Relaxed structures: PtMoS4

In PtMoS4 at 1 GPa, every S atom was replaced by Se or Te. Each began in the structure of PtMoS4, and the atoms and the lattice relaxed at 1 GPa within its symmetry.

PtMoSe4 (P2/m), at 1 GPa, relaxed in rev-vdW-DF2 (VASP):
{"group": "P2/m", "cell": {"a": 5.39, "b": 3.526, "c": 6.557, "beta": 91.41}, "sites": [["Mo", "1a", 0, 0, 0], ["Pt", "1f", 0, 0.5, 0.5], ["Se", "2m", 0.2578, 0, 0.3283], ["Se", "2n", 0.269, 0.5, 0.8297]]}

PtMoTe4 (P2/m), at 1 GPa, relaxed in rev-vdW-DF2 (VASP):
{"group": "P2/m", "cell": {"a": 5.727, "b": 3.734, "c": 7.105, "beta": 92.41}, "sites": [["Mo", "1a", 0, 0, 0], ["Pt", "1f", 0, 0.5, 0.5], ["Te", "2m", 0.2559, 0, 0.3301], ["Te", "2n", 0.2711, 0.5, 0.8318]]}
